Relaxed structures: Ca2CoSi2O7

In Ca2CoSi2O7, one Ca atom in 8 was replaced by Na or Y. All runs used one cell of 48 atoms, in which the atoms and the lattice relaxed.

Ca2CoSi2O7 (P-421m), spin-polarized, relaxed in r2SCAN+rVV10:
{"group": "P-42_1m", "cell": {"a": 7.788, "c": 4.98}, "sites": [["Ca", "4e", 0.1678, 0.3322, 0.502], ["Co", "2a", 0, 0, 0], ["O", "2c", 0, 0.5, 0.1847], ["O", "4e", 0.1424, 0.6424, 0.748], ["O", "8f", 0.0818, 0.8148, 0.225], ["Si", "4e", 0.1413, 0.6413, 0.0686]]}

Ca2CoSi2O7 (P-421m), spin-polarized, relaxed in HSE06:
{"group": "P-42_1m", "cell": {"a": 7.845, "c": 5.022}, "sites": [["Ca", "4e", 0.1705, 0.3295, 0.5001], ["Co", "2a", 0, 0, 0], ["O", "2c", 0, 0.5, 0.1843], ["O", "4e", 0.1431, 0.6431, 0.7517], ["O", "8f", 0.0819, 0.8135, 0.2219], ["Si", "4e", 0.1405, 0.6405, 0.0692]]}

Na substituting for Ca in Ca2CoSi2O7 (P-421m), 1 in 8, spin-polarized, relaxed in r2SCAN:
48
Lattice="7.7963 0.002 4.9771 -7.8229 0.0246 5.0185 -0.002 -7.7963 4.9771" pbc="T T T"
O -1.104 -2.795 3.732
O 3.244 -2.471 3.845
O 1.445 -0.628 3.913
O 3.918 -0.019 4.113
Si 2.806 -1.127 4.664
Si -5.01 -1.049 4.717
Co -3.893 -3.879 4.994
Co -0.02 -0.006 4.994
Si 1.086 -4.985 5.254
Si -1.088 -2.811 5.324
O 0.008 -3.908 5.936
O 0.673 -6.377 6
O 2.478 -4.572 6
O -2.451 -3.269 6.095
O 5.319 -3.229 6.114
O -0.63 -1.448 6.095
O 7.128 -1.42 6.114
O -2.641 -6.709 6.246
O 2.81 -1.259 6.246
O -4.971 -1.067 6.319
Ca 2.623 -6.522 7.408
Ca -1.282 -5.245 7.514
Ca -6.532 -2.599 7.517
Ca 1.345 -2.617 7.514
Ca -2.62 -1.279 7.458
Ca 5.13 -1.231 7.472
O 1.062 -4.961 8.654
O -6.825 -4.873 8.689
O -1.211 -2.688 8.745
O 6.368 -7.141 8.822
O -1.552 -7.308 8.915
O 4.525 -5.343 8.891
O 3.409 -2.347 8.915
O -3.028 -5.226 9.016
O 1.327 -0.872 9.016
O -4.106 -7.591 9.096
Si 5.024 -6.703 9.641
Si -2.852 -6.686 9.694
Co -3.894 -3.842 9.983
Co -0.057 -0.005 9.983
Si 1.053 -4.952 10.261
Si -1.159 -2.74 10.335
O -0.048 -3.851 10.861
O 0.538 -6.304 10.993
O 2.405 -4.437 10.993
O -2.834 -6.725 11.296
Na 2.469 -6.368 12.451
Ca -1.302 -5.164 12.494

Na substituting for Ca in Ca2CoSi2O7 (P-421m), 1 in 8, spin-polarized, relaxed in PBEsol:
48
Lattice="7.7657 -0.0038 4.9711 -7.7925 0.0306 5.0129 0.0038 -7.7657 4.9711" pbc="T T T"
Ca 1.273 -2.612 2.499
O -1.078 -2.803 3.701
O 3.188 -2.496 3.849
O 1.441 -0.597 3.894
O 3.937 -0.056 4.099
Si 2.789 -1.13 4.669
Si -4.987 -1.047 4.734
Co -3.876 -3.861 4.978
Co -0.02 -0.005 4.978
Si 1.099 -4.98 5.236
Si -1.077 -2.804 5.301
O 0.02 -3.901 5.938
O 0.689 -6.375 6
O 2.494 -4.57 6
O -2.446 -3.26 6.081
O 5.275 -3.205 6.123
O -0.621 -1.435 6.081
O 7.086 -1.394 6.123
O -2.644 -6.669 6.26
O 2.788 -1.237 6.26
O -4.931 -1.067 6.342
Ca 2.63 -6.511 7.399
Ca -2.608 -1.273 7.43
Ca -1.259 -5.24 7.502
Ca 6.497 -5.158 7.47
Ca 1.359 -2.622 7.502
Ca 5.103 -1.222 7.463
O 1.043 -4.924 8.614
O -6.791 -4.851 8.659
O -1.229 -2.652 8.721
O 6.381 -7.072 8.821
O -1.552 -7.318 8.897
O 4.482 -5.326 8.865
O 3.437 -2.329 8.897
O -2.948 -5.182 9.033
O 1.301 -0.933 9.033
O -4.126 -7.517 9.097
Si 5.015 -6.673 9.64
Si -2.831 -6.659 9.705
Co -3.871 -3.826 9.968
Co -0.055 -0.01 9.968
Si 1.042 -4.923 10.228
Si -1.173 -2.708 10.316
O -0.058 -3.823 10.852
O 0.527 -6.281 10.97
O 2.4 -4.408 10.97
O -2.81 -6.716 11.313
Na 2.468 -6.349 12.405

Na substituting for Ca in Ca2CoSi2O7 (P-421m), 1 in 8, spin-polarized, relaxed in r2SCAN+rVV10:
48
Lattice="7.77 0.0041 4.9555 -7.7945 0.0204 4.9936 -0.0041 -7.77 4.9555" pbc="T T T"
Ca 1.279 -2.613 2.486
O -1.098 -2.789 3.707
O 3.226 -2.466 3.823
O 1.439 -0.615 3.883
O 3.91 -0.023 4.092
Si 2.792 -1.121 4.642
Si -4.993 -1.048 4.692
Co -3.881 -3.867 4.972
Co -0.02 -0.006 4.972
Si 1.088 -4.975 5.231
Si -1.085 -2.802 5.299
O 0.01 -3.897 5.909
O 0.67 -6.36 5.985
O 2.473 -4.557 5.985
O -2.444 -3.262 6.073
O 5.295 -3.216 6.096
O -0.625 -1.443 6.073
O 7.103 -1.408 6.096
O -2.641 -6.681 6.224
O 2.794 -1.246 6.224
O -4.949 -1.067 6.293
Ca 2.619 -6.506 7.378
Ca 6.496 -5.162 7.442
Ca -2.614 -1.273 7.421
Ca 5.105 -1.218 7.436
Ca -1.267 -5.226 7.481
Ca 1.339 -2.62 7.481
O -6.793 -4.868 8.642
O 1.06 -4.947 8.614
O -1.204 -2.683 8.698
O 6.349 -7.109 8.778
O 4.498 -5.322 8.839
O -1.549 -7.295 8.866
O 3.408 -2.338 8.866
O -4.104 -7.557 9.049
O -3.007 -5.204 8.971
O 1.317 -0.88 8.971
Si -2.843 -6.664 9.648
Si 5.004 -6.675 9.597
Co -3.882 -3.831 9.936
Co -0.056 -0.005 9.936
Si 1.052 -4.94 10.22
Si -1.157 -2.73 10.287
O -0.048 -3.839 10.815
O 0.536 -6.288 10.956
O 2.401 -4.423 10.956
O -2.824 -6.708 11.249
Na 2.47 -6.357 12.384

Y substituting for Ca in Ca2CoSi2O7 (P-421m), 1 in 8, spin-polarized, relaxed in r2SCAN:
48
Lattice="7.8515 -0.0062 4.9964 -7.8257 -0.0196 4.9567 0.0062 -7.8515 4.9964" pbc="T T T"
O -1.243 -2.68 3.705
O 3.623 -2.283 3.948
O 1.381 -1.05 4.064
O -3.57 -0.353 4.163
Si -5.003 -1.056 4.695
Si 2.853 -1.076 4.715
Co -0.039 -0.016 4.877
Si 1.038 -4.96 5.238
Si -1.187 -2.736 5.297
O -0.066 -3.856 5.799
O 0.545 -6.298 6.02
O 2.375 -4.467 6.02
O 5.506 -3.403 6.023
O 7.326 -1.583 6.023
O -2.518 -3.221 6.104
O -0.702 -1.405 6.104
O -2.867 -6.845 6.332
O 2.922 -1.056 6.332
O -5.094 -0.971 6.292
Ca 2.57 -6.492 7.295
Ca 5.332 -1.41 7.296
Ca -1.351 -5.16 7.416
Ca -6.406 -2.685 7.431
Ca 1.237 -2.572 7.416
Ca -2.627 -1.295 7.461
O -6.755 -5.013 8.588
O -0.927 -2.995 8.626
O 1.267 -5.19 8.69
O 6.211 -7.552 8.944
O -3.717 -5.646 8.864
O 1.723 -0.206 8.864
O -1.386 -6.747 9.049
O 2.824 -2.536 9.049
O 4.979 -5.31 9.06
O 3.611 -7.533 9.162
Si -2.861 -6.771 9.692
Si 5.005 -6.782 9.711
Co -3.873 -3.96 9.94
Co 3.944 -3.89 9.873
Co 0.037 -0.049 9.94
Si -0.952 -2.971 10.225
Si 1.235 -5.157 10.274
O 0.137 -4.059 10.857
O 0.817 -6.521 11.08
O 2.599 -4.739 11.08
O -2.946 -6.68 11.288
Y 2.714 -6.637 12.384
Ca -1.232 -5.368 12.428

Y substituting for Ca in Ca2CoSi2O7 (P-421m), 1 in 8, spin-polarized, relaxed in PBEsol:
48
Lattice="7.8038 0.0114 4.969 -7.7883 -0.027 4.9453 -0.0114 -7.8038 4.969" pbc="T T T"
O -1.203 -2.705 3.62
O 3.702 -2.191 3.974
O 1.353 -1.12 4.103
O -3.506 -0.401 4.194
Si -4.978 -1.054 4.725
Si 2.836 -1.046 4.746
Co -0.035 -0.015 4.845
Si 1.044 -4.951 5.173
Si -1.177 -2.731 5.226
O -0.058 -3.849 5.764
O 0.546 -6.293 5.968
O 2.386 -4.454 5.968
O 5.437 -3.362 5.965
O -2.516 -3.206 6.044
O 7.27 -1.529 5.965
O -0.701 -1.392 6.044
O -5.057 -0.968 6.333
O -2.867 -6.813 6.374
O 2.905 -1.04 6.374
Ca 2.542 -6.45 7.245
Ca 5.285 -1.378 7.238
Ca -1.304 -5.14 7.379
Ca -6.46 -2.644 7.383
Ca 1.232 -2.603 7.379
Ca -2.62 -1.287 7.386
O -6.733 -4.99 8.504
O -0.938 -2.969 8.533
O 1.209 -5.116 8.586
O 6.087 -7.598 8.943
O -3.771 -5.634 8.868
O 1.727 -0.137 8.868
O -1.378 -6.643 9.062
O 5.016 -5.249 9.072
O 2.736 -2.53 9.062
O 3.472 -7.38 9.2
Si -2.865 -6.733 9.694
Si 4.942 -6.732 9.715
Co -3.883 -3.919 9.838
Co 3.911 -3.861 9.814
Co 0.012 -0.025 9.838
Si -0.984 -2.924 10.137
Si 1.204 -5.111 10.183
O 0.106 -4.013 10.793
O 0.791 -6.482 10.998
O 2.575 -4.699 10.998
O -2.951 -6.654 11.302
Y 2.673 -6.58 12.313
Ca -1.275 -5.252 12.352

Y substituting for Ca in Ca2CoSi2O7 (P-421m), 1 in 8, spin-polarized, relaxed in r2SCAN+rVV10:
48
Lattice="7.8188 -0.0113 4.9727 -7.7967 -0.0107 4.9389 0.0113 -7.8188 4.9727" pbc="T T T"
O -1.235 -2.669 3.678
O 3.63 -2.268 3.929
O 1.37 -1.075 4.055
O -3.544 -0.359 4.156
Si 2.842 -1.077 4.701
Si -4.986 -1.046 4.687
Co -0.041 -0.016 4.834
Si 1.036 -4.94 5.211
Si -1.185 -2.719 5.27
O -0.066 -3.838 5.773
O 0.543 -6.276 5.995
O 2.372 -4.446 5.995
O 5.482 -3.398 6.001
O 7.302 -1.578 6.001
O -2.514 -3.204 6.079
O -0.7 -1.389 6.079
O -2.843 -6.821 6.319
O 2.917 -1.061 6.319
O -5.071 -0.958 6.284
Ca 2.562 -6.466 7.26
Ca 5.307 -1.403 7.259
Ca -1.348 -5.122 7.381
Ca -6.377 -2.681 7.397
Ca 1.219 -2.556 7.381
Ca -2.631 -1.273 7.41
O -6.73 -4.981 8.543
O 1.256 -5.159 8.636
O -0.929 -2.975 8.581
O -3.713 -5.62 8.833
O 1.716 -0.19 8.833
O 6.183 -7.545 8.902
O -1.373 -6.688 9.02
O 4.99 -5.285 9.028
O 2.784 -2.531 9.02
O 3.582 -7.486 9.137
Si 4.992 -6.757 9.674
Si -2.846 -6.736 9.659
Co 3.931 -3.874 9.807
Co -3.859 -3.935 9.892
Co 0.031 -0.045 9.892
Si 1.231 -5.135 10.219
Si -0.952 -2.952 10.179
O 0.137 -4.04 10.808
O 0.814 -6.499 11.026
O 2.595 -4.718 11.026
O -2.935 -6.652 11.256
Y 2.712 -6.616 12.316
Ca -1.211 -5.346 12.369
